Computed properties of Pt4Ge (P-1)

Pt4Ge was derived from Pd4Ge (P-1) by replacing Pd by Pt.

How was it computed?
Structure relaxed by PBEsol in a DFT program. Also run on that structure: the hybrid HSE06. Relaxed separately: the machine-learned potential PET-OMat-S and r2SCAN.

Computing times, on virtual CPUs of a shared Intel Xeon server
Method | k-points | One run
PBEsol | 7×7×6 | 4.3 min on 1 CPU
r2SCAN | 7×7×6 | 1.7 min on 2 CPUs
HSE06 | 7×7×6 | 2.3 min on 16 CPUs
PET-OMat-S | n/a | under 1 s on 1 CPU
One run is the wall time to compute the 10-atom cell from scratch, at fixed geometry with those k-points, plus any analysis of its bands, orbitals and charges, which differs between methods.

HSE06 tends to make a metal's bands too wide and its moments too large, so a GGA is often nearer to measurement. The density of states is a broadened average over interpolated bands, and can be 20% or more from the value at the Fermi level itself.

Where are the atoms?
The crystal is triclinic (P-1). Its primitive cell in fractional coordinates:
a, b, c = 5.349, 5.436, 6.45 Å; α, β, γ = 66.74°, 75.73°, 61.32°
Ge 0.2973 0.0962 0.722
Ge 0.7027 0.9038 0.278
Pt 0.0069 0.184 0.0991
Pt 0.9931 0.816 0.9009
Pt 0.1803 0.4022 0.3253
Pt 0.8197 0.5978 0.6747
Pt 0.2824 0.7768 0.4938
Pt 0.7176 0.2232 0.5062
Pt 0.4763 0.308 0.9172
Pt 0.5237 0.692 0.0828

What does the calculation predict?
Property | PBEsol | HSE06 | PET-OMat-S | r2SCAN
Formation energy (eV/atom) | −0.208 | n/a | −0.208 | −0.191
Volume per atom (Å³) | 15.08 | n/a | 15.68 | 15.43
Bulk modulus (GPa) | n/a | n/a | 203 | n/a
Density of states at E_F (states/eV per atom) | 0.64 | 0.44 | n/a | 0.58
Highest phonon at Γ (cm⁻¹) | 242 | n/a | 221 | n/a

It has no band gap in PBEsol, and the states at the Fermi level are mainly Pt d. It has none in HSE06 either.

What is known of its stability?
At 0 K, PBEsol finds no imaginary vibration at the zone centre.